Crystal record: Hf3ZrCl8 (Cm)

This crystal was built from TiCl2 (Fmm2) by replacing Ti by Zr, then replacing 75% of the Zr by Hf in an ordered pattern.

How was it computed?
Our DFT code relaxed the cell in rVV10, with our DFT code's soft PAW datasets, plane waves to 420 eV, Gaussian smearing of 0.02 eV. That geometry also served for the hybrid HSE06+D3(BJ) (our DFT code). A copy was also relaxed with the machine-learned potential MACE-MPA-0+D3(BJ).

Computing times, on virtual CPUs of a shared AMD EPYC server
Method | k-points | One run
rVV10 (our DFT code) | 4×4×4 | 75 s on 1 CPU
r2SCAN+D3(BJ) (GPAW) | 4×4×4 | not given
LMBJ (VASP) | 4×4×4 | not given
HSE06+D3(BJ) (our DFT code) | 2×2×2 | 48 s on 1 CPU
DD-PBE0 (our DFT code) | 2×2×2 | 46 s on 1 CPU
MACE-MPA-0+D3(BJ) | n/a | under 1 s on 1 CPU
One run is the wall time to compute the 12-atom cell from scratch, at fixed geometry with those k-points, plus any analysis of its bands, orbitals and charges, which differs between methods. One run of DD-PBE0 (our DFT code) leaves out the run for its permittivity.

The geometry comes from the rVV10 functional, which tends to make lattice constants too large, by up to about 3%.

Where are the atoms?
data_Hf3ZrCl8
_symmetry_space_group_name_H-M 'Cm'
_symmetry_Int_Tables_number 8
_cell_length_a 11.674
_cell_length_b 6.762
_cell_length_c 7.18
_cell_angle_alpha 90
_cell_angle_beta 113.7
_cell_angle_gamma 90
loop_
_atom_site_label
_atom_site_fract_x
_atom_site_fract_y
_atom_site_fract_z
Cl1 0.4819 0.2477 0.2668
Cl2 0.7322 0 0.2648
Cl3 0.2342 0 0.2666
Cl4 0.6014 0 0.7355
Cl5 0.35 0.2478 0.7332
Cl6 0.1023 0 0.7331
Hf1 0.2504 0.2486 0
Hf2 0.499 0 0
Zr1 0.9999 0 0

What does the calculation predict?
Property | rVV10 | HSE06+D3(BJ) | MACE-MPA-0+D3(BJ)
Band gap (eV) | 0.73 | 1.35 | n/a
Formation energy (eV/atom) | −1.732 | n/a | −1.772
Volume per atom (Å³) | 21.63 | n/a | 22.65
Bulk modulus (GPa) | n/a | n/a | 41

In rVV10 the gap is nearly direct in this ordered cell; the valence edge is mainly Hf d and Zr d; the conduction edge is mainly Hf d and Zr d. Local-orbital LDA in the program SIESTA disagrees on the volume per atom, giving 19.76 Å³.

What is known of its stability?
At 0 K, rVV10 finds almost no stiffness against one strain.